Relaxed structures: In2Ga2PAs3

In In2Ga2PAs3, one In atom in 8 was replaced by Al, Zn or Pb. All runs used one cell of 32 atoms, in which the atoms and the lattice relaxed.

In2Ga2PAs3 (Cmm2), relaxed in r2SCAN+rVV10:
{"group": "Cmm2", "cell": {"a": 8.182, "b": 8.207, "c": 5.85}, "sites": [["As", "2a", 0, 0, 0.4796], ["As", "4c", 0.25, 0.25, 0.0208], ["Ga", "4d", 0.2452, 0.5, 0.2539], ["In", "4e", 0, 0.2536, 0.7456], ["P", "2b", 0, 0.5, 0.4799]]}

Al substituting for In in In2Ga2PAs3 (Cmm2), 1 in 8, relaxed in r2SCAN:
32
Lattice="-8.1814 -0.0015 5.837 8.1814 -0.0015 5.837 0 8.2046 -5.8391" pbc="T T T"
In 0 6.121 -1.487
In -4.091 6.213 -1.484
As -2.032 2.051 0.117
As -6.13 6.135 0.131
As -2.051 6.135 0.131
As 2.052 6.17 0.132
As 6.129 6.17 0.132
Ga -2.092 0.023 1.512
Ga -6.162 4.081 1.509
Ga -2.019 4.081 1.509
Ga 2.026 4.091 1.453
As 0.018 0.006 2.79
P 0.015 4.093 2.787
As 4.091 4.116 2.803
P -4.091 8.189 2.797
P -4.091 0.108 2.885
As -4.091 3.991 2.885
Al -4.091 2.014 4.349
In -4.091 6.155 4.348
In 4.091 2.018 4.35
In -8.153 2.08 4.354
In -0.028 2.08 4.354
In 0 6.12 4.35
As -6.027 2.049 5.872
As -2.155 2.049 5.872
As 2.032 2.05 5.954
Ga -6.078 0.009 7.29
Ga -2.103 0.009 7.29
Ga 2.092 0.022 7.349
Ga -2.026 4.089 7.29
As -0.018 0.004 8.627
P -0.015 4.091 8.624

Al substituting for In in In2Ga2PAs3 (Cmm2), 1 in 8, relaxed in PBEsol:
32
Lattice="-8.1604 -0.0013 5.8177 8.1604 -0.0013 5.8177 0 8.1841 -5.8196" pbc="T T T"
In 0 6.105 -1.483
In -4.08 6.2 -1.48
As -2.026 2.046 0.115
As -6.115 6.12 0.13
As -2.045 6.12 0.13
As 2.046 6.154 0.13
As 6.114 6.154 0.13
Ga -2.089 0.023 1.506
Ga -6.148 4.072 1.504
Ga -2.012 4.072 1.504
Ga 2.018 4.081 1.451
As 0.017 0.005 2.781
P 0.014 4.083 2.781
As 4.08 4.106 2.795
P -4.08 8.168 2.791
P -4.08 0.104 2.873
As -4.08 3.983 2.872
Al -4.08 2.007 4.333
In 4.08 2.012 4.335
In -8.131 2.076 4.339
In -0.03 2.076 4.339
In -4.08 6.14 4.332
In 0 6.104 4.335
As -6.013 2.045 5.856
As -2.148 2.045 5.856
As 2.026 2.045 5.933
Ga -6.061 0.01 7.268
Ga -2.099 0.01 7.268
Ga 2.089 0.021 7.324
Ga -2.018 4.079 7.269
As -0.017 0.004 8.599
P -0.014 4.081 8.599

Al substituting for In in In2Ga2PAs3 (Cmm2), 1 in 8, relaxed in r2SCAN+rVV10:
32
Lattice="-8.1498 -0.0015 5.8166 8.1498 -0.0015 5.8166 0 8.1736 -5.8187" pbc="T T T"
In 0 6.098 -1.482
In -4.075 6.19 -1.48
As -2.024 2.043 0.118
As -6.107 6.111 0.132
As -2.043 6.111 0.132
As 2.045 6.147 0.132
As 6.105 6.147 0.132
Ga 2.018 4.075 1.448
Ga -2.085 0.023 1.506
Ga -6.138 4.066 1.504
Ga -2.012 4.066 1.504
As 0.018 0.006 2.78
P 0.015 4.077 2.777
As 4.075 4.1 2.792
P -4.075 8.158 2.786
P -4.075 0.107 2.874
As -4.075 3.976 2.874
Al -4.075 2.006 4.334
In 4.075 2.01 4.335
In -8.122 2.072 4.339
In -0.027 2.072 4.339
In -4.075 6.133 4.332
In 0 6.097 4.335
As -6.004 2.041 5.853
As -2.146 2.041 5.853
As 2.024 2.042 5.935
Ga -6.056 0.01 7.264
Ga -2.094 0.01 7.264
Ga 2.085 0.021 7.323
Ga -2.018 4.073 7.265
As -0.018 0.004 8.596
P -0.015 4.076 8.594

Al substituting for In in In2Ga2PAs3 (Cmm2), 1 in 8, relaxed in HSE06:
32
Lattice="-8.1949 -0.0014 5.8403 8.1949 -0.0014 5.8403 0 8.2171 -5.8423" pbc="T T T"
In 0 6.131 -1.488
In -4.097 6.224 -1.485
As -2.035 2.054 0.112
As -6.141 6.145 0.126
As -2.054 6.145 0.126
As 2.055 6.179 0.126
As 6.14 6.179 0.126
Ga -2.096 0.023 1.512
Ga -6.173 4.088 1.509
Ga -2.021 4.088 1.509
Ga 2.029 4.097 1.456
As 0.017 0.005 2.796
P 0.014 4.099 2.795
As 4.097 4.122 2.81
P -4.097 8.201 2.806
P -4.097 0.105 2.89
As -4.097 3.999 2.888
Al -4.097 2.016 4.35
In 4.097 2.021 4.353
In -8.166 2.083 4.355
In -0.029 2.083 4.355
In 0 6.129 4.352
In -4.097 6.164 4.351
As -6.039 2.052 5.873
As -2.156 2.052 5.873
As 2.035 2.053 5.952
Ga -6.088 0.009 7.295
Ga -2.107 0.009 7.295
Ga -2.029 4.096 7.296
Ga 2.096 0.022 7.352
As -0.017 0.004 8.637
P -0.014 4.098 8.636

Zn substituting for In in In2Ga2PAs3 (Cmm2), 1 in 8, relaxed in r2SCAN:
32
Lattice="-8.1579 0.0012 5.846 8.1579 0.0012 5.846 0 8.189 -5.8443" pbc="T T T"
In 0 6.11 -1.488
In -4.079 6.22 -1.502
As -2.027 2.05 0.124
As -6.11 6.142 0.133
As -2.048 6.142 0.133
As 2.048 6.148 0.131
As 6.11 6.148 0.131
Ga -2.111 0.011 1.514
Ga -6.12 4.089 1.519
Ga -2.038 4.089 1.519
Ga 2.007 4.06 1.456
As 0.004 0.013 2.8
P 0.002 4.086 2.799
As 4.079 4.11 2.808
P -4.079 8.181 2.805
P -4.079 0.108 2.876
As -4.079 3.969 2.899
Zn -4.079 1.984 4.332
In -4.079 6.131 4.337
In 4.079 2.016 4.357
In -8.107 2.082 4.383
In -0.051 2.082 4.383
In 0 6.111 4.358
As -5.983 2.054 5.883
As -2.175 2.054 5.883
As 2.027 2.051 5.97
Ga -6.071 0.041 7.299
Ga -2.087 0.041 7.299
Ga -2.007 4.061 7.302
Ga 2.111 0.012 7.36
As -0.004 0.014 8.646
P -0.002 4.087 8.645

Zn substituting for In in In2Ga2PAs3 (Cmm2), 1 in 8, relaxed in PBEsol:
32
Lattice="-8.1342 0.0006 5.8243 8.1342 0.0006 5.8243 0 8.1666 -5.8235" pbc="T T T"
In -0.001 6.092 -1.485
In -4.067 6.202 -1.499
As -2.021 2.045 0.123
As -6.092 6.125 0.132
As -2.042 6.125 0.132
As 2.043 6.13 0.129
As 6.092 6.13 0.129
Ga -2.108 0.01 1.51
Ga 1.997 4.047 1.451
Ga -6.101 4.079 1.516
Ga -2.033 4.079 1.516
As 0.004 0.013 2.789
P 0.001 4.073 2.791
As 4.067 4.098 2.796
P -4.067 8.157 2.795
P -4.067 0.111 2.872
As -4.067 3.95 2.895
Zn -4.067 1.974 4.312
In 4.067 2.009 4.34
In -4.067 6.114 4.317
In 0.001 6.093 4.339
In -8.083 2.076 4.368
In -0.051 2.076 4.368
As -5.957 2.048 5.854
As -2.177 2.048 5.854
As 2.021 2.045 5.947
Ga -6.052 0.043 7.272
Ga -2.082 0.043 7.272
Ga 2.108 0.011 7.334
Ga -1.997 4.048 7.275
As -0.004 0.014 8.614
P -0.001 4.074 8.615

Zn substituting for In in In2Ga2PAs3 (Cmm2), 1 in 8, relaxed in r2SCAN+rVV10:
32
Lattice="-8.1248 0.0013 5.8252 8.1248 0.0013 5.8252 0 8.1561 -5.8233" pbc="T T T"
In 0 6.085 -1.483
In -4.062 6.196 -1.497
As -2.019 2.042 0.124
As -6.085 6.117 0.134
As -2.04 6.117 0.134
As 2.04 6.124 0.132
As 6.085 6.124 0.132
Ga -2.102 0.011 1.509
Ga 1.999 4.043 1.45
Ga -6.094 4.073 1.515
Ga -2.031 4.073 1.515
As 0.004 0.013 2.789
P 0.002 4.069 2.788
As 4.062 4.094 2.798
P -4.062 8.148 2.794
P -4.062 0.11 2.867
As -4.062 3.951 2.89
Zn -4.062 1.975 4.316
In 4.062 2.008 4.341
In -4.062 6.106 4.321
In 0 6.087 4.342
In -8.074 2.073 4.368
In -0.051 2.073 4.368
As -5.956 2.046 5.862
As -2.169 2.046 5.862
As 2.019 2.043 5.949
Ga -6.047 0.042 7.273
Ga -2.078 0.042 7.273
Ga 2.102 0.012 7.334
Ga -1.999 4.045 7.276
As -0.004 0.015 8.614
P -0.002 4.071 8.613

Zn substituting for In in In2Ga2PAs3 (Cmm2), 1 in 8, relaxed in HSE06:
32
Lattice="-8.1723 -0.0001 5.8598 8.1723 -0.0001 5.8598 0 8.2035 -5.86" pbc="T T T"
In 0 6.121 -1.493
In -4.086 6.229 -1.508
As -2.031 2.053 0.118
As -6.122 6.154 0.126
As -2.051 6.154 0.126
As 2.05 6.154 0.124
As 6.122 6.154 0.124
Ga -2.115 0.008 1.513
Ga -6.132 4.099 1.518
Ga -2.04 4.099 1.518
Ga 2.007 4.068 1.464
As 0.001 0.01 2.81
P -0.001 4.093 2.812
As 4.086 4.114 2.818
P -4.086 8.193 2.817
P -4.086 0.094 2.876
As -4.086 3.985 2.897
Zn -4.086 1.988 4.34
In -4.086 6.141 4.346
In 4.086 2.019 4.367
In -8.122 2.084 4.392
In -0.05 2.084 4.392
In 0 6.121 4.367
As -6.004 2.056 5.904
As -2.169 2.056 5.904
As 2.031 2.053 5.978
Ga -6.082 0.039 7.322
Ga -2.09 0.039 7.322
Ga -2.007 4.068 7.324
Ga 2.115 0.008 7.373
As -0.001 0.01 8.67
P 0.001 4.093 8.671

Pb substituting for In in In2Ga2PAs3 (Cmm2), 1 in 8, relaxed in r2SCAN:
32
Lattice="-8.243 0.0086 5.9171 8.243 0.0086 5.9171 0 8.2683 -5.905" pbc="T T T"
Ga 2.091 8.257 -4.374
As -0.015 8.269 -3.056
In -0.002 6.174 -1.498
In 4.121 6.249 -1.486
As -2.066 2.073 0.121
As -6.186 6.225 0.123
As -2.057 6.225 0.123
As 2.05 6.195 0.118
As 6.193 6.195 0.118
As 1.972 2.078 0.209
Ga -2.005 4.153 1.485
Ga 2.008 4.161 1.538
Ga 6.235 4.161 1.538
Ga -2.091 8.266 1.543
Ga 2.085 8.262 1.48
Ga 6.158 8.262 1.48
As -4.121 4.231 2.774
P 4.121 8.171 2.752
As 4.121 4.133 2.851
P -0.013 4.152 2.858
As 0.015 8.277 2.861
Pb -4.121 2.03 4.413
In 4.121 2.043 4.415
In 0.012 2.106 4.409
In 0.002 6.182 4.419
In 4.121 6.224 4.422
As 2.066 2.082 6.038
As -1.972 2.087 6.126
Ga 2.005 4.162 7.402
P -4.121 0.02 8.765
P 0.013 4.161 8.776
In -0.012 2.115 10.326

Pb substituting for In in In2Ga2PAs3 (Cmm2), 1 in 8, relaxed in PBEsol:
32
Lattice="-8.2247 0.0063 5.8912 8.2247 0.0063 5.8912 0 8.2515 -5.8824" pbc="T T T"
Ga 2.093 8.234 -4.36
As -0.01 8.25 -3.049
In -0.001 6.161 -1.494
In 4.112 6.237 -1.481
As -2.061 2.066 0.119
As -6.172 6.204 0.12
As -2.052 6.204 0.12
As 2.048 6.185 0.117
As 6.177 6.185 0.117
As 1.968 2.068 0.2
Ga -1.993 4.138 1.479
Ga 2.006 4.152 1.527
Ga 6.219 4.152 1.527
Ga -2.093 8.24 1.531
Ga 2.082 8.247 1.477
Ga 6.142 8.247 1.477
P -0.008 4.141 2.845
As 4.112 4.123 2.834
As -4.112 4.221 2.759
P 4.112 8.167 2.757
As 0.01 8.257 2.842
Pb -4.112 2.037 4.396
In 4.112 2.037 4.394
In 0.016 2.1 4.382
In 0.001 6.167 4.397
In 4.112 6.208 4.401
As 2.061 2.072 6.01
As -1.968 2.075 6.091
Ga 1.993 4.144 7.37
P -4.112 0.016 8.73
P 0.008 4.147 8.736
In -0.016 2.106 10.273

Pb substituting for In in In2Ga2PAs3 (Cmm2), 1 in 8, relaxed in r2SCAN+rVV10:
32
Lattice="-8.2083 0.0092 5.8955 8.2083 0.0092 5.8955 0 8.2333 -5.8825" pbc="T T T"
Ga 2.083 8.222 -4.357
As -0.015 8.234 -3.045
In -0.003 6.147 -1.492
In 4.104 6.221 -1.479
As -2.057 2.065 0.121
As -6.16 6.199 0.124
As -2.048 6.199 0.124
As 2.041 6.17 0.119
As 6.167 6.17 0.119
As 1.965 2.07 0.21
Ga -1.996 4.136 1.48
Ga 2.001 4.145 1.533
Ga 6.207 4.145 1.533
Ga -2.083 8.232 1.538
Ga 2.075 8.229 1.474
Ga 6.133 8.229 1.474
P 4.104 8.137 2.74
P -0.013 4.135 2.847
As 4.104 4.117 2.84
As -4.104 4.212 2.765
As 0.015 8.244 2.851
Pb -4.104 2.019 4.397
In 4.104 2.034 4.399
In 0.01 2.098 4.392
In 0.003 6.156 4.404
In 4.104 6.199 4.407
As 2.057 2.074 6.017
As -1.965 2.079 6.105
Ga 1.996 4.145 7.375
P -4.104 0.02 8.733
P 0.013 4.144 8.743
In -0.01 2.107 10.288
